Monoclinic In2Al2BAs2P3 from first principles

This crystal was derived from In2Al2BP5 (Cm; itself made from AlP by substitution) by replacing 40% of the P by As in an ordered pattern.

Method
The geometry is from HSE06 (VASP, 520 eV cutoff) under symmetry constraints. Values from r2SCAN (VASP) and the machine-learned potential PET-OMat-S+D3(BJ) follow a separate relaxation.

Computing times, on virtual CPUs of a shared Intel Xeon server
Method | k-points | One run
HSE06 (VASP) | 3×3×3 | 5.5 min on 8 CPUs
r2SCAN (VASP) | 6×6×6 | 3.2 min on 4 CPUs
PET-OMat-S+D3(BJ) | n/a | under 1 s on 1 CPU
One run is the wall time to compute the 10-atom cell from scratch, at fixed geometry with those k-points, plus any analysis of its bands, orbitals and charges, which differs between methods. Semilocal runs correct the energies, forces and stresses of HSE06 (VASP) for a coarse k-mesh, and a single run's time leaves them out.

The formation energy's elemental references include orthorhombic P. The HSE06 k-mesh is coarse, which can put its gap about 0.1 eV off.

Structure
The crystal is monoclinic (Cm). Its primitive cell in extended XYZ format, in Å:
10
Lattice="0 0 -3.8836 -4.4521 -4.5717 1.9418 -7.4075 4.6055 1.9418" pbc="T T T"
B -6.427 -1.902 0
Al -3.48 -0.776 -1.942
Al -5.26 1.741 0
P -1.624 0.719 -1.942
P -4.874 -0.629 0
P -6.428 2.384 -1.942
As -7.547 -1.619 1.942
As -9.907 1.618 0
In -0.135 0.07 0
In -8.424 0.841 1.942

Properties
Band gap (eV): HSE06 gives 1.37, r2SCAN gives 0.89
Formation energy (eV/atom): HSE06 gives −0.337, r2SCAN gives −0.357, PET-OMat-S+D3(BJ) gives −0.213
Volume per atom (Å³): HSE06 gives 21.11, r2SCAN gives 21.22, PET-OMat-S+D3(BJ) gives 20.94
Bulk modulus (GPa): PET-OMat-S+D3(BJ) gives 79
Harmonic-mean electron mass (m_e): r2SCAN gives 0.371

In HSE06 the gap is direct. PBEsol in the program VASP disagrees on the band gap, giving 0.52 eV.

Stability
At 0 K, PET-OMat-S+D3(BJ) finds no imaginary vibration in a supercell of 40 atoms. Its HSE06 energy of mixing from In2Al2BP5 and In2Al2BAs5 in the Cm structure is −13 meV/atom.